Relaxed structures: Sr2Al3Sn

In Sr2Al3Sn, every Sn atom was replaced by Zn or Ge. Each began in the structure of Sr2Al3Sn, and the atoms and the lattice relaxed within its symmetry.

Sr2Al3Sn (R-3m), relaxed in LDA (SIESTA):
{"group": "R-3m", "cell": {"a": 5.701, "c": 14.883}, "sites": [["Al", "9d", 0, 0.5, 0.5], ["Sn", "3a", 0, 0, 0], ["Sr", "6c", 0, 0, 0.3768]]}

Sr2Al3Zn (R-3m), relaxed in PBEsol (our DFT code):
{"group": "R-3m", "cell": {"a": 5.773, "c": 14.035}, "sites": [["Al", "9d", 0, 0.5, 0.5], ["Sr", "6c", 0, 0, 0.3761], ["Zn", "3a", 0, 0, 0]]}

Sr2Al3Ge (R-3m), relaxed in PBEsol (our DFT code):
{"group": "R-3m", "cell": {"a": 5.657, "c": 14.506}, "sites": [["Al", "9d", 0, 0.5, 0.5], ["Ge", "3a", 0, 0, 0], ["Sr", "6c", 0, 0, 0.3741]]}

Sr2Al3Ge (R-3m), relaxed in LDA (SIESTA):
{"group": "R-3m", "cell": {"a": 5.592, "c": 14.343}, "sites": [["Al", "9d", 0, 0.5, 0.5], ["Ge", "3a", 0, 0, 0], ["Sr", "6c", 0, 0, 0.3741]]}

Sr2Al3Ge (R-3m), held on the lattice of Sr2Al3Sn, relaxed in r2SCAN (our DFT code):
{"group": "R-3m", "cell": {"a": 5.807, "c": 15.251}, "sites": [["Al", "9d", 0, 0.5, 0.5], ["Ge", "3a", 0, 0, 0], ["Sr", "6c", 0, 0, 0.376]]}

Sr2Al3Ge (R-3m), held on the lattice of Sr2Al3Sn, relaxed in PBEsol (our DFT code):
{"group": "R-3m", "cell": {"a": 5.766, "c": 15.043}, "sites": [["Al", "9d", 0, 0.5, 0.5], ["Ge", "3a", 0, 0, 0], ["Sr", "6c", 0, 0, 0.3754]]}
